Crystal record: Sr2YFeO6 (Fm-3m)

Sr2YFeO6 was derived from Sr2ScFeO6 (Fm-3m) by replacing Sc by Y.

The geometry is from r2SCAN (VASP, 520 eV cutoff) under symmetry constraints. Values from the hybrid HSE06 (VASP), PBEsol (GPAW) and PBEsol+U (Quantum ESPRESSO; U = 4 eV on Fe 3d with atomic projectors) follow a separate relaxation.

Computing times, on virtual CPUs of a shared Intel Xeon server
Method | k-points | One run
r2SCAN (VASP) | 6×6×6 | not given
PBEsol (GPAW) | 6×6×6 | 4.7 min on 2 CPUs
PBEsol+U (Quantum ESPRESSO) | 6×6×6 | not given
LAK (VASP) | 6×6×6 | not given
r2SCAN+SOC (VASP) | 6×6×6 | not given
HSE06 (VASP) | 3×3×3 | not given
PBEsol+DMFT (w2dynamics) | 12×12×12 | not given
One run is the wall time to compute the 10-atom cell from scratch, at fixed geometry with those k-points, plus any analysis of its bands, orbitals and charges, which differs between methods. Semilocal runs correct the energies, forces and stresses of HSE06 (VASP) for a coarse k-mesh, and a single run's time leaves them out. DMFT's k-points and times are for primitive cells, which can have fewer atoms, and one run covers its bands and all the iterations of its loop.

A machine-learned potential finds that this structure, once disturbed, distorts and gains at least 13 meV per atom. The HSE06 k-mesh is coarse, which can put its gap about 0.05 eV off. The spins were started parallel, and another order may lie lower.

The crystal is cubic, Fm-3m (No. 225), with a = 8.043 Å. Its sites are O 24e (0, 0, 0.230); Y 4b (0, 0, 1/2); Fe 4a (0, 0, 0); Sr 8c (1/4, 1/4, 1/4). Y has 6 O at 2.18 Å; Fe has 6 O at 1.85 Å.

Property | r2SCAN | HSE06 | PBEsol | PBEsol+U
Band gap (eV) | 0.72 | 2.04 | 0.19 | 0.82
Formation energy (eV/atom) | −2.744 | −2.481 | −2.529 | n/a
Spin moment per atom (μB) | 0.30 | 0.30 | 0.30 | 0.30
Volume per atom (Å³) | 13.01 | 12.93 | 12.84 | 12.84
Bulk modulus (GPa) | 155 | 151 | 153 | n/a
Harmonic-mean electron mass (m_e) | 0.998 | n/a | n/a | n/a
Shear modulus (GPa) | 71 | 72 | 64 | n/a
Debye temperature from elasticity (K) | 518 | 519 | 490 | n/a

In r2SCAN the valence edge is mainly O p; the conduction edge is mainly Fe d. Dynamical mean-field theory (PBEsol+DMFT in w2dynamics; U = 7.2 eV and J = 0.82 eV on Fe d; a static U of 8 eV on O p) describes the paramagnet at 600 K. Such results depend on U and J, and a gap is typically 0.6 eV off. The paramagnet is an insulator, whose states are 6% Fe d just below the gap and 80% just above. It has a gap of about 1.6 eV and unscreened d moments of up to 2.9 μB.

At 0 K, PBEsol in the program VASP finds it unstable, with imaginary vibration at the zone centre (down to 131i cm⁻¹).